Cubic Ni2GeO4 from first principles

The starting structure is Materials Project mp-22638.

Method
VASP relaxed the atoms and the lattice in PBE+U, with PBE PAW potentials (O, Ni_pv, Ge_d), a 520 eV cutoff, Gaussian smearing of 0.05 eV, U = 6.2 eV on Ni d and 5×5×5 k-points along the computed cell's own vectors. r2SCAN was run once at that geometry, with no U, from the same starting spins. The spins are collinear and spin–orbit coupling is left out, so no moment has an orbital part. An atom's moment is the part within a sphere round it, so the atoms' moments needn't add up to the cell's. In a test, such moments on V to Ni lay typically 0.2 to 0.4 μB from measured ordered moments. In a test, a search of spin orders like the one below ended with antiparallel spins for three in four known antiferromagnets, and with parallel ones for seven in eight ferromagnets.

Computing times, on virtual CPUs of a shared Intel Xeon server
Method | k-points | Work | Runs | Total CPU time
PBE+U (VASP) | 5×5×5 | 1 cell of 28 atoms, relaxed | 6 | 2.7 h
r2SCAN (VASP) | 5×5×5 | 1 cell of 28 atoms, fixed geometry | 1 | 91 min
A total includes any relaxation, mostly from another method's geometry, and further runs for band edges, spin states, other properties or references, whose cells and meshes can differ.

The PBE+U formation energy is against the pure elements, each relaxed by the same method but with no U on Ni. It includes the fitted corrections of Wang et al. (2021) that the Materials Project uses: −0.687 eV for each O and −2.541 eV for each Ni. In a test on known compounds, such values lay typically 0.05 eV per atom from measured enthalpies, and over 0.18 in one case of ten. It doesn't show whether the crystal is stable against other compounds.

Results
Property | Method and value
Net spin moment of the 28-atom cell | PBE+U gives 0.00 μB, r2SCAN gives 0.00 μB
Formation energy | PBE+U gives −1.676 eV/atom
Volume | PBE+U gives 10.26 Å³ per atom

In PBE+U the state given has antiparallel spins that cancel, and a gap at the computed k-points. Its spins started with sizes of 3 μB on Ni. The cell was doubled to hold this order. The crystal was first relaxed from a start with parallel spins, and two other patterns of signs were then tried at that geometry. The lower lay 3 meV per atom of Ni below the first state, so it was relaxed in its turn and is the one given. The first had parallel spins, with a net moment of 16.00 μB for this cell. So small a difference leaves the true order open. The relaxation kept the symmetry of the atoms and their starting spins. Any distortions of under 0.02 Å were then averaged out.

Structure
The crystal is cubic (Fd-3m). Its 28-atom cell in fractional coordinates:
a, b, c = 5.878, 5.878, 10.181 Å; α, β, γ = 90°, 73.22°, 60°
O 0.3749 0.5623 0.1874
O 0.3746 0.3127 0.4376
O 0.8751 0.0624 0.1873
O 0.8751 0.8122 0.4376
O 0.3749 0.8126 0.4377
O 0.3749 0.0628 0.1874
O 0.8751 0.3127 0.4376
O 0.8754 0.5623 0.1874
O 0.3749 0.0623 0.6874
O 0.3746 0.8127 0.9376
O 0.8751 0.5624 0.6873
O 0.8751 0.3122 0.9376
O 0.3749 0.3126 0.9377
O 0.3749 0.5628 0.6874
O 0.8751 0.8127 0.9376
O 0.8754 0.0623 0.6874
Ni 0.125 0.4375 0.3125
Ni 0.125 0.6875 0.0625
Ni 0.625 0.1875 0.0625
Ni 0.125 0.1875 0.0625
Ni 0.125 0.9375 0.8125
Ni 0.125 0.1875 0.5625
Ni 0.625 0.6875 0.5625
Ni 0.125 0.6875 0.5625
Ge 0.75 0.125 0.375
Ge 0.5 0.75 0.25
Ge 0.75 0.625 0.875
Ge 0.5 0.25 0.75

Spin moments in μB, in the same order of atoms:
PBE+U: 0.08 −0.02 0.07 −0.02 −0.07 0.08 −0.02 0.08 −0.08 0.02 −0.07 0.02 0.07 −0.08 0.02 −0.08 1.78 1.78 1.78 1.78 −1.78 −1.78 −1.78 −1.78 0.00 0.02 0.00 −0.02
r2SCAN: 0.12 −0.04 0.11 −0.04 −0.12 0.12 −0.04 0.12 −0.12 0.04 −0.11 0.04 0.12 −0.12 0.04 −0.12 1.68 1.67 1.67 1.67 −1.68 −1.67 −1.67 −1.67 0.00 0.02 0.00 −0.02

Experiment
The measured lattice constant a is 8.218 Å (Korobanik et al., 2018; one of 2 reports), while PBE+U gives 8.313 Å.